Relaxed structures: MgIn4Ga4

Films of MgIn4Ga4 with (001) faces were cut to different thicknesses. Each has the bulk's composition, and bare surfaces. Indices refer to the conventional cell of the ordered crystal (I4/mmm). The in-plane lattice was held at the bulk's, and all atoms relaxed.

The (001) surface of MgIn4Ga4 (I4/mmm), 4.7 Å film, relaxed in PBEsol:
18
Lattice="9.0685 0 0 0 9.0685 0 0 0 15.3621" pbc="T T F"
In 1.714 1.714 6.112
In 7.355 1.714 6.112
In 1.714 7.355 6.112
In 7.355 7.355 6.112
Ga 4.534 1.649 7.027
Ga 1.649 4.534 7.027
Ga 7.419 4.534 7.027
Ga 4.534 7.419 7.027
Mg 4.534 4.534 7.071
Mg 0 0 8.291
Ga 2.885 0 8.335
Ga 6.184 0 8.335
Ga 0 2.885 8.335
Ga 0 6.184 8.335
In 2.821 2.821 9.25
In 6.248 2.821 9.25
In 2.821 6.248 9.25
In 6.248 6.248 9.25

The (001) surface of MgIn4Ga4 (I4/mmm), 7.1 Å film, relaxed in PBEsol:
27
Lattice="9.0685 0 0 0 9.0685 0 0 0 17.7242" pbc="T T F"
In 1.595 1.595 6.365
In 7.473 1.595 6.365
In 1.595 7.473 6.365
In 7.473 7.473 6.365
Mg 4.534 4.534 6.648
Ga 4.534 1.363 6.749
Ga 1.363 4.534 6.749
Ga 7.706 4.534 6.749
Ga 4.534 7.706 6.749
Mg 0 0 8.862
Ga 2.997 0 8.862
Ga 6.072 0 8.862
Ga 0 2.997 8.862
In 2.958 2.958 8.862
In 6.111 2.958 8.862
Ga 0 6.072 8.862
In 2.958 6.111 8.862
In 6.111 6.111 8.862
Ga 4.534 1.363 10.975
Ga 1.363 4.534 10.975
Ga 7.706 4.534 10.975
Ga 4.534 7.706 10.975
Mg 4.534 4.534 11.076
In 1.595 1.595 11.359
In 7.473 1.595 11.359
In 1.595 7.473 11.359
In 7.473 7.473 11.359

The (001) surface of MgIn4Ga4 (I4/mmm), 9.4 Å film, relaxed in PBEsol:
36
Lattice="9.0685 0 0 0 9.0685 0 0 0 20.0863" pbc="T T F"
In 1.591 1.591 6.358
In 7.478 1.591 6.358
In 1.591 7.478 6.358
In 7.478 7.478 6.358
Mg 4.534 4.534 6.558
Ga 4.534 1.406 6.763
Ga 1.406 4.534 6.763
Ga 7.663 4.534 6.763
Ga 4.534 7.663 6.763
Mg 0 0 8.791
Ga 3.065 0 8.885
Ga 6.004 0 8.885
In 2.99 2.99 8.886
In 6.078 2.99 8.886
Ga 0 3.065 8.885
Ga 0 6.004 8.885
In 2.99 6.078 8.886
In 6.078 6.078 8.886
In 1.544 1.544 11.201
Ga 4.534 1.47 11.201
In 7.524 1.544 11.201
Ga 1.47 4.534 11.201
Ga 7.599 4.534 11.201
In 1.544 7.524 11.201
In 7.524 7.524 11.201
Ga 4.534 7.599 11.201
Mg 4.534 4.534 11.296
Ga 3.129 0 13.323
Ga 5.94 0 13.323
Ga 0 3.129 13.323
Ga 0 5.94 13.323
Mg 0 0 13.528
In 2.944 2.944 13.728
In 6.125 2.944 13.728
In 2.944 6.125 13.728
In 6.125 6.125 13.728
